Relaxed structures: BiSbSe2Te

A uniaxial stress strained BiSbSe2Te along [001]. Positive strain is tensile. Indices refer to the conventional cell of the ordered crystal (C2/m). On the hexagonal axes of the simpler crystal in which Sb and Bi aren't told apart, [001] is of the type <10-10>. The atoms and the rest of the lattice relaxed, so that the only stress is the imposed one.

BiSbSe2Te (C2/m), -1% uniaxial strain along [001], relaxed in PBE+D3(BJ) (VASP):
{"group": "C2/m", "cell": {"a": 19.45, "b": 4.179, "c": 7.162, "beta": 97.34}, "sites": [["Bi", "4i", 0.1089, 0, 0.7026], ["Sb", "4i", 0.107, 0.5, 0.2007], ["Se", "4i", 0.1867, 0, 0.3841], ["Se", "4i", 0.1873, 0.5, 0.9069], ["Te", "2a", 0, 0, 0], ["Te", "2d", 0, 0.5, 0.5]]}

BiSbSe2Te (C2/m), -2% uniaxial strain along [001], relaxed in PBE+D3(BJ) (VASP):
{"group": "C2/m", "cell": {"a": 19.537, "b": 4.193, "c": 7.09, "beta": 97.64}, "sites": [["Bi", "4i", 0.1088, 0, 0.7024], ["Sb", "4i", 0.1069, 0.5, 0.2005], ["Se", "4i", 0.1866, 0, 0.3842], ["Se", "4i", 0.1872, 0.5, 0.9068], ["Te", "2a", 0, 0, 0], ["Te", "2d", 0, 0.5, 0.5]]}

BiSbSe2Te (C2/m), -3% uniaxial strain along [001], relaxed in PBE+D3(BJ) (VASP):
{"group": "C2/m", "cell": {"a": 19.62, "b": 4.208, "c": 7.018, "beta": 97.98}, "sites": [["Bi", "4i", 0.1087, 0, 0.7023], ["Sb", "4i", 0.1068, 0.5, 0.2004], ["Se", "4i", 0.1865, 0, 0.3845], ["Se", "4i", 0.1872, 0.5, 0.9069], ["Te", "2a", 0, 0, 0], ["Te", "2d", 0, 0.5, 0.5]]}

BiSbSe2Te (C2/m), -3% uniaxial strain along [001], other dimensions held, relaxed in PBE+D3(BJ) (VASP):
{"group": "C2/m", "cell": {"a": 19.354, "b": 4.167, "c": 7.018, "beta": 96.86}, "sites": [["Bi", "4i", 0.1095, 0, 0.7], ["Sb", "4i", 0.1075, 0.5, 0.1982], ["Se", "4i", 0.1883, 0, 0.3803], ["Se", "4i", 0.1892, 0.5, 0.9024], ["Te", "2a", 0, 0, 0], ["Te", "2d", 0, 0.5, 0.5]]}
